Relaxed structures: Cu3Al

The amount of Na in Cu3Al was varied, by putting it in place of one Al atom in cells of 32 and 16 atoms. In each cell the atoms and the lattice relaxed.

Cu3Al (Pmmn), relaxed in r2SCAN+D3(BJ)-ATM:
{"group": "Pmmn", "origin": 2, "cell": {"a": 4.173, "b": 5.094, "c": 4.479}, "sites": [["Al", "2b", 0.25, 0.75, 0.1626], ["Cu", "2a", 0.25, 0.25, 0.1653], ["Cu", "4e", 0.25, 0.0009, 0.662]]}

Cu3Al (Pmmn), relaxed in HSE06:
{"group": "Pmmn", "origin": 2, "cell": {"a": 4.245, "b": 5.137, "c": 4.565}, "sites": [["Al", "2b", 0.25, 0.75, 0.1616], ["Cu", "2a", 0.25, 0.25, 0.1608], ["Cu", "4e", 0.25, 0.0009, 0.6598]]}

Cu3Al (Pmmn), relaxed in HSE12:
{"group": "Pmmn", "origin": 2, "cell": {"a": 4.247, "b": 5.131, "c": 4.568}, "sites": [["Al", "2b", 0.25, 0.75, 0.1613], ["Cu", "2a", 0.25, 0.25, 0.16], ["Cu", "4e", 0.25, 0.0009, 0.6593]]}

Na substituting for Al in Cu3Al (Pmmn), 12.5% Na, relaxed in r2SCAN:
{"group": "Imm2", "cell": {"a": 8.414, "b": 10.336, "c": 8.999}, "sites": [["Al", "2a", 0, 0, 0.6668], ["Al", "2b", 0, 0.5, 0.1674], ["Al", "2b", 0, 0.5, 0.6688], ["Al", "8e", 0.2477, 0.2469, 0.3305], ["Cu", "4c", 0.2442, 0.5, 0.8397], ["Cu", "4c", 0.2466, 0, 0.8365], ["Cu", "4d", 0, 0.1295, 0.4246], ["Cu", "4d", 0, 0.1296, 0.9108], ["Cu", "4d", 0, 0.2511, 0.6673], ["Cu", "4d", 0, 0.255, 0.1649], ["Cu", "4d", 0, 0.3741, 0.9201], ["Cu", "4d", 0, 0.3763, 0.4151], ["Cu", "8e", 0.243, 0.3711, 0.5778], ["Cu", "8e", 0.2496, 0.1237, 0.5846], ["Na", "2a", 0, 0, 0.1673]]}

Na substituting for Al in Cu3Al (Pmmn), 12.5% Na, relaxed in PBEsol:
{"group": "Imm2", "cell": {"a": 8.39, "b": 10.302, "c": 8.975}, "sites": [["Al", "2a", 0, 0, 0.6671], ["Al", "2b", 0, 0.5, 0.1678], ["Al", "2b", 0, 0.5, 0.6688], ["Al", "8e", 0.2478, 0.247, 0.3305], ["Cu", "4c", 0.2444, 0.5, 0.8399], ["Cu", "4c", 0.2469, 0, 0.8368], ["Cu", "4d", 0, 0.1292, 0.4243], ["Cu", "4d", 0, 0.1296, 0.9111], ["Cu", "4d", 0, 0.251, 0.6668], ["Cu", "4d", 0, 0.2549, 0.1646], ["Cu", "4d", 0, 0.3741, 0.92], ["Cu", "4d", 0, 0.3761, 0.4154], ["Cu", "8e", 0.2433, 0.3714, 0.5779], ["Cu", "8e", 0.2496, 0.1237, 0.5845], ["Na", "2a", 0, 0, 0.1673]]}

Na substituting for Al in Cu3Al (Pmmn), 12.5% Na, relaxed in r2SCAN+D3(BJ)-ATM:
{"group": "Imm2", "cell": {"a": 8.382, "b": 10.293, "c": 8.959}, "sites": [["Al", "2a", 0, 0, 0.6669], ["Al", "2b", 0, 0.5, 0.1674], ["Al", "2b", 0, 0.5, 0.6686], ["Al", "8e", 0.2478, 0.2471, 0.3307], ["Cu", "4c", 0.2445, 0.5, 0.8394], ["Cu", "4c", 0.2468, 0, 0.8366], ["Cu", "4d", 0, 0.1291, 0.4242], ["Cu", "4d", 0, 0.1294, 0.9111], ["Cu", "4d", 0, 0.251, 0.6671], ["Cu", "4d", 0, 0.2546, 0.1648], ["Cu", "4d", 0, 0.3741, 0.9198], ["Cu", "4d", 0, 0.3762, 0.4151], ["Cu", "8e", 0.2433, 0.3714, 0.5781], ["Cu", "8e", 0.2496, 0.1238, 0.5846], ["Na", "2a", 0, 0, 0.1672]]}

Na substituting for Al in Cu3Al (Pmmn), 12.5% Na, relaxed in HSE06:
{"group": "Imm2", "cell": {"a": 8.527, "b": 10.451, "c": 9.107}, "sites": [["Al", "2a", 0, 0, 0.6654], ["Al", "2b", 0, 0.5, 0.1666], ["Al", "2b", 0, 0.5, 0.6691], ["Al", "8e", 0.2479, 0.2472, 0.3309], ["Cu", "4c", 0.2436, 0.5, 0.8388], ["Cu", "4c", 0.2464, 0, 0.8352], ["Cu", "4d", 0, 0.1295, 0.9097], ["Cu", "4d", 0, 0.1308, 0.425], ["Cu", "4d", 0, 0.2513, 0.6684], ["Cu", "4d", 0, 0.2557, 0.1667], ["Cu", "4d", 0, 0.374, 0.9208], ["Cu", "4d", 0, 0.377, 0.4151], ["Cu", "8e", 0.2422, 0.3708, 0.5775], ["Cu", "8e", 0.2496, 0.1237, 0.5846], ["Na", "2a", 0, 0, 0.1671]]}

Na substituting for Al in Cu3Al (Pmmn), 12.5% Na, relaxed in HSE12:
{"group": "Imm2", "cell": {"a": 8.531, "b": 10.446, "c": 9.11}, "sites": [["Al", "2a", 0, 0, 0.6652], ["Al", "2b", 0, 0.5, 0.1666], ["Al", "2b", 0, 0.5, 0.6694], ["Al", "8e", 0.248, 0.2473, 0.3309], ["Cu", "4c", 0.2437, 0.5, 0.8386], ["Cu", "4c", 0.2464, 0, 0.8349], ["Cu", "4d", 0, 0.1294, 0.9098], ["Cu", "4d", 0, 0.1311, 0.4251], ["Cu", "4d", 0, 0.2512, 0.6687], ["Cu", "4d", 0, 0.2556, 0.167], ["Cu", "4d", 0, 0.374, 0.921], ["Cu", "4d", 0, 0.3772, 0.4152], ["Cu", "8e", 0.2422, 0.3708, 0.5774], ["Cu", "8e", 0.2497, 0.1237, 0.5845], ["Na", "2a", 0, 0, 0.1672]]}

Na substituting for Al in Cu3Al (Pmmn), 25% Na, relaxed in r2SCAN:
{"group": "Fmm2", "cell": {"a": 8.485, "b": 10.414, "c": 8.99}, "sites": [["Al", "4a", 0, 0, 0.6689], ["Al", "8b", 0.25, 0.25, 0.3298], ["Cu", "8c", 0, 0.1255, 0.4203], ["Cu", "8c", 0, 0.1326, 0.9128], ["Cu", "8c", 0, 0.2488, 0.6644], ["Cu", "8d", 0.2385, 0, 0.8436], ["Cu", "16e", 0.2417, 0.1282, 0.581], ["Na", "4a", 0, 0, 0.1652]]}

Na substituting for Al in Cu3Al (Pmmn), 25% Na, relaxed in PBEsol:
{"group": "Fmm2", "cell": {"a": 8.456, "b": 10.376, "c": 8.968}, "sites": [["Al", "4a", 0, 0, 0.6687], ["Al", "8b", 0.25, 0.25, 0.3298], ["Cu", "8c", 0, 0.1258, 0.4203], ["Cu", "8c", 0, 0.1319, 0.9131], ["Cu", "8c", 0, 0.2485, 0.6643], ["Cu", "8d", 0.2393, 0, 0.8434], ["Cu", "16e", 0.2423, 0.128, 0.581], ["Na", "4a", 0, 0, 0.1657]]}

Na substituting for Al in Cu3Al (Pmmn), 25% Na, relaxed in r2SCAN+D3(BJ)-ATM:
{"group": "Fmm2", "cell": {"a": 8.45, "b": 10.36, "c": 8.956}, "sites": [["Al", "4a", 0, 0, 0.6688], ["Al", "8b", 0.25, 0.25, 0.3299], ["Cu", "8c", 0, 0.1255, 0.4201], ["Cu", "8c", 0, 0.1322, 0.913], ["Cu", "8c", 0, 0.249, 0.6645], ["Cu", "8d", 0.2392, 0, 0.8432], ["Cu", "16e", 0.2421, 0.128, 0.5812], ["Na", "4a", 0, 0, 0.1653]]}

Na substituting for Al in Cu3Al (Pmmn), 25% Na, relaxed in HSE06:
{"group": "Fmm2", "cell": {"a": 8.624, "b": 10.579, "c": 9.057}, "sites": [["Al", "4a", 0, 0, 0.6681], ["Al", "8b", 0.25, 0.25, 0.3315], ["Cu", "8c", 0, 0.1257, 0.4199], ["Cu", "8c", 0, 0.1333, 0.9106], ["Cu", "8c", 0, 0.2497, 0.6646], ["Cu", "8d", 0.2377, 0, 0.8436], ["Cu", "16e", 0.2402, 0.1286, 0.5821], ["Na", "4a", 0, 0, 0.1631]]}

Na substituting for Al in Cu3Al (Pmmn), 25% Na, relaxed in HSE12:
{"group": "Fmm2", "cell": {"a": 8.642, "b": 10.625, "c": 9.014}, "sites": [["Al", "4a", 0, 0, 0.6673], ["Al", "8b", 0.25, 0.25, 0.3331], ["Cu", "8c", 0, 0.1257, 0.4189], ["Cu", "8c", 0, 0.1337, 0.9086], ["Cu", "8c", 0, 0.2494, 0.1633], ["Cu", "8d", 0.2379, 0, 0.8446], ["Cu", "16e", 0.2396, 0.1288, 0.5836], ["Na", "4a", 0, 0, 0.1611]]}
